Relaxed structures: Al4Zr3C6

The amount of P in Al4Zr3C6 was varied, by putting it in place of one C atom (next to 6 Zr) in cells of 52 and 13 atoms. In each cell the atoms and the lattice relaxed.

P substituting for C (next to 6 Zr) in Al4Zr3C6 (R-3m), 4.17% P, relaxed in PBEsol:
{"group": "R3m", "cell": {"a": 6.69, "c": 49.183}, "sites": [["Al", "3a", 0, 0, 0.1474], ["Al", "3a", 0, 0, 0.2315], ["Al", "3a", 0, 0, 0.7684], ["Al", "3a", 0, 0, 0.852], ["Al", "9b", 0.0008, 0.5004, 0.8517], ["Al", "9b", 0.0075, 0.5038, 0.231], ["Al", "9b", 0.1668, 0.3335, 0.4809], ["Al", "9b", 0.1673, 0.3345, 0.1017], ["C", "3a", 0, 0, 0.0837], ["C", "3a", 0, 0, 0.1919], ["C", "3a", 0, 0, 0.6956], ["C", "3a", 0, 0, 0.8079], ["C", "3a", 0, 0, 0.9155], ["C", "9b", 0, 0.5, 0.8079], ["C", "9b", 0, 0.5, 0.0836], ["C", "9b", 0.0004, 0.5002, 0.1917], ["C", "9b", 0.0014, 0.5007, 0.6951], ["C", "9b", 0.1668, 0.3336, 0.639], ["C", "9b", 0.1672, 0.3344, 0.2496], ["P", "3a", 0, 0, 0.3059], ["Zr", "3a", 0, 0, 0.0003], ["Zr", "3a", 0, 0, 0.3885], ["Zr", "3a", 0, 0, 0.6122], ["Zr", "9b", 0.0148, 0.5074, 0.6103], ["Zr", "9b", 0.1679, 0.3358, 0.7223], ["Zr", "9b", 0.1735, 0.3471, 0.335]]}

P substituting for C (next to 6 Zr) in Al4Zr3C6 (R-3m), 16.7% P, relaxed in PBEsol:
13
Lattice="-3.371 0 0 -1.6855 -2.9193 0 -1.6855 0.9731 16.9094" pbc="T T T"
Zr -3.371 0 0.364
C -3.371 -1.946 1.609
Zr -1.685 -0.973 2.97
C -3.371 0 4.353
Al -3.371 -1.946 5.226
C -3.371 -1.946 7.168
Al -3.371 0 7.449
Al -3.371 -1.946 9.297
C -3.371 0 9.642
Al -3.371 0 11.556
C -3.371 -1.946 12.498
Zr -5.056 -0.973 13.804
P -3.371 0 15.518
